Relaxed structures: CrPt6In

In CrPt6In, one In atom in 4 was replaced by Sn or Pb. All runs used one cell of 32 atoms, in which the atoms and the lattice relaxed.

Sn substituting for In in CrPt6In (P4/mmm), 1 in 4, spin-polarized, relaxed in r2SCAN:
{"group": "I4/mmm", "cell": {"a": 7.913, "c": 15.855}, "sites": [["Cr", "4d", 0, 0.5, 0.25], ["Cr", "4e", 0, 0, 0.2507], ["In", "2b", 0, 0, 0.5], ["In", "4c", 0, 0.5, 0], ["Pt", "8f", 0.25, 0.25, 0.25], ["Pt", "8h", 0.2489, 0.2489, 0], ["Pt", "16n", 0, 0.2499, 0.1303], ["Pt", "16n", 0, 0.2501, 0.37], ["Sn", "2a", 0, 0, 0]]}

Sn substituting for In in CrPt6In (P4/mmm), 1 in 4, spin-polarized, relaxed in PBEsol:
{"group": "I4/mmm", "cell": {"a": 7.855, "c": 15.749}, "sites": [["Cr", "4d", 0, 0.5, 0.25], ["Cr", "4e", 0, 0, 0.2507], ["In", "2b", 0, 0, 0.5], ["In", "4c", 0, 0.5, 0], ["Pt", "8f", 0.25, 0.25, 0.25], ["Pt", "8h", 0.249, 0.249, 0], ["Pt", "16n", 0, 0.2499, 0.1316], ["Pt", "16n", 0, 0.25, 0.3687], ["Sn", "2a", 0, 0, 0]]}

Sn substituting for In in CrPt6In (P4/mmm), 1 in 4, spin-polarized, relaxed in HSE06:
{"group": "I4/mmm", "cell": {"a": 7.92, "c": 15.806}, "sites": [["Cr", "4d", 0, 0.5, 0.25], ["Cr", "4e", 0, 0, 0.2507], ["In", "2b", 0, 0, 0.5], ["In", "4c", 0, 0.5, 0], ["Pt", "8f", 0.25, 0.25, 0.25], ["Pt", "8h", 0.2484, 0.2484, 0], ["Pt", "16n", 0, 0.2497, 0.131], ["Pt", "16n", 0, 0.25, 0.3694], ["Sn", "2a", 0, 0, 0]]}

Pb substituting for In in CrPt6In (P4/mmm), 1 in 4, spin-polarized, relaxed in r2SCAN:
{"group": "I4/mmm", "cell": {"a": 7.929, "c": 15.902}, "sites": [["Cr", "4d", 0, 0.5, 0.25], ["Cr", "4e", 0, 0, 0.2501], ["In", "2b", 0, 0, 0.5], ["In", "4c", 0, 0.5, 0], ["Pb", "2a", 0, 0, 0], ["Pt", "8f", 0.25, 0.25, 0.25], ["Pt", "8h", 0.2469, 0.2469, 0.5], ["Pt", "16n", 0, 0.2496, 0.3694], ["Pt", "16n", 0, 0.2525, 0.1314]]}

Pb substituting for In in CrPt6In (P4/mmm), 1 in 4, spin-polarized, relaxed in PBEsol:
{"group": "I4/mmm", "cell": {"a": 7.871, "c": 15.785}, "sites": [["Cr", "4d", 0, 0.5, 0.25], ["Cr", "4e", 0, 0, 0.2503], ["In", "2b", 0, 0, 0.5], ["In", "4c", 0, 0.5, 0], ["Pb", "2a", 0, 0, 0], ["Pt", "8f", 0.25, 0.25, 0.25], ["Pt", "8h", 0.2472, 0.2472, 0.5], ["Pt", "16n", 0, 0.2496, 0.3682], ["Pt", "16n", 0, 0.2521, 0.1326]]}

Pb substituting for In in CrPt6In (P4/mmm), 1 in 4, spin-polarized, relaxed in HSE06:
{"group": "I4/mmm", "cell": {"a": 7.938, "c": 15.838}, "sites": [["Cr", "4d", 0, 0.5, 0.25], ["Cr", "4e", 0, 0, 0.2503], ["In", "2b", 0, 0, 0.5], ["In", "4c", 0, 0.5, 0], ["Pb", "2a", 0, 0, 0], ["Pt", "8f", 0.25, 0.25, 0.25], ["Pt", "8h", 0.2476, 0.2476, 0.5], ["Pt", "16n", 0, 0.2497, 0.3688], ["Pt", "16n", 0, 0.2521, 0.132]]}
